Relaxed structures: InBSb2

In InBSb2, every Sb atom was replaced by P, As or Bi. Each began in the structure of InBSb2, and the atoms and the lattice relaxed within its symmetry.

InBSb2 (R3m), unstable to distortion according to a learned potential, relaxed in LDA (CP2K):
{"group": "R3m", "cell": {"a": 4.066, "c": 21.007}, "sites": [["B", "3a", 0, 0, 0.9987], ["In", "3a", 0, 0, 0.4958], ["Sb", "3a", 0, 0, 0.3637], ["Sb", "3a", 0, 0, 0.8918]]}

InBP2 (R3m), relaxed in r2SCAN (VASP):
{"group": "R3m", "cell": {"a": 3.67, "c": 18.791}, "sites": [["B", "3a", 0, 0, 0.0032], ["In", "3a", 0, 0, 0.5032], ["P", "3a", 0, 0, 0.1062], ["P", "3a", 0, 0, 0.6374]]}

InBAs2 (R3m), relaxed in r2SCAN (VASP):
{"group": "R3m", "cell": {"a": 3.841, "c": 19.538}, "sites": [["As", "3a", 0, 0, 0.1075], ["As", "3a", 0, 0, 0.6369], ["B", "3a", 0, 0, 0.0027], ["In", "3a", 0, 0, 0.5029]]}

InBBi2 (R3m), unstable to distortion according to a learned potential, relaxed in r2SCAN (VASP):
{"group": "R3m", "cell": {"a": 3.648, "c": 28.518}, "sites": [["B", "3a", 0, 0, 0.9958], ["Bi", "3a", 0, 0, 0.3639], ["Bi", "3a", 0, 0, 0.9138], ["In", "3a", 0, 0, 0.4765]]}

InBBi2 (R3m), unstable to distortion according to a learned potential, relaxed in LDA (CP2K):
{"group": "R3m", "cell": {"a": 3.599, "c": 27.689}, "sites": [["B", "3a", 0, 0, 0.0036], ["Bi", "3a", 0, 0, 0.0876], ["Bi", "3a", 0, 0, 0.6359], ["In", "3a", 0, 0, 0.5229]]}

InBBi2 (R3m), held on the lattice of InBSb2, relaxed in r2SCAN (VASP):
{"group": "R3m", "cell": {"a": 4.144, "c": 21.204}, "sites": [["B", "3a", 0, 0, 0.0005], ["Bi", "3a", 0, 0, 0.3631], ["Bi", "3a", 0, 0, 0.8919], ["In", "3a", 0, 0, 0.4944]]}

InBBi2 (R3m), held on the lattice of InBSb2, relaxed in LDA (CP2K):
{"group": "R3m", "cell": {"a": 4.066, "c": 21.008}, "sites": [["B", "3a", 0, 0, 0.9997], ["Bi", "3a", 0, 0, 0.1078], ["Bi", "3a", 0, 0, 0.6366], ["In", "3a", 0, 0, 0.5059]]}
